Crystal record: Li2CsAsI6 (R-3)

This crystal was built from Li2TlAsI6 (R-3) by replacing Tl by Cs.

The geometry is from PBEsol (GPAW, 550 eV cutoff) under symmetry constraints. Values from the hybrid HSE06 (VASP), the machine-learned potential MACE-MPA-0 and r2SCAN (GPAW) follow a separate relaxation.

Computing times, on virtual CPUs of a shared Intel Xeon server
Method | k-points | One run
PBEsol (GPAW) | 4×4×4 | 3.1 min on 2 CPUs
r2SCAN (GPAW) | 4×4×4 | 5.6 min on 8 CPUs
PBE0 (VASP) | 2×2×2 | not given
HSE06 (VASP) | 2×2×2 | not given
MACE-MPA-0 | n/a | under 1 s on 1 CPU
One run is the wall time to compute the 10-atom cell from scratch, at fixed geometry with those k-points, plus any analysis of its bands, orbitals and charges, which differs between methods. Semilocal runs correct the energies, forces and stresses of PBE0 (VASP) and HSE06 (VASP) for a coarse k-mesh, and a single run's time leaves them out.

Spin-orbit coupling is left out of the properties listed below, though the crystal holds I. The formation energy's elemental references include the I2 molecule. The HSE06 k-mesh is coarse, which can put its gap about 0.05 eV off.

The crystal is trigonal, R-3 (No. 148, hexagonal axes), with a = 7.234 Å, c = 27.189 Å. Its sites are Li 6c (0, 0, 0.1659); As 3b (0, 0, 1/2); I 18f (0.0067, 0.3462, 0.1065); Cs 3a (0, 0, 0). Cs has 6 I at 3.81 Å; Li has 6 I at 2.93 to 2.96 Å; As has 6 I at 2.86 Å.

Band gap (eV): PBEsol gives 2.59, HSE06 gives 3.38, r2SCAN gives 2.86
Formation energy (eV/atom): PBEsol gives −1.082, HSE06 gives −1.022, MACE-MPA-0 gives −1.016, r2SCAN gives −1.136
Volume per atom (Å³): PBEsol gives 41.08, HSE06 gives 43.01, MACE-MPA-0 gives 44.24, r2SCAN gives 43.49
Bulk modulus (GPa): PBEsol gives 11, MACE-MPA-0 gives 8, r2SCAN gives 10
Harmonic-mean hole mass (m_e): PBEsol gives 1.02, HSE06 gives 1.72, r2SCAN gives 1.72
Shear modulus (GPa): PBEsol gives 6, MACE-MPA-0 gives 4, r2SCAN gives 6
Debye temperature from elasticity (K): PBEsol gives 117, MACE-MPA-0 gives 95, r2SCAN gives 115

In PBEsol the valence edge is mainly I p; the conduction edge is mainly As p and I p. OFR2 in the program VASP has no result, as it failed a test of convergence.

At 0 K, PBEsol finds no imaginary vibration at the zone centre.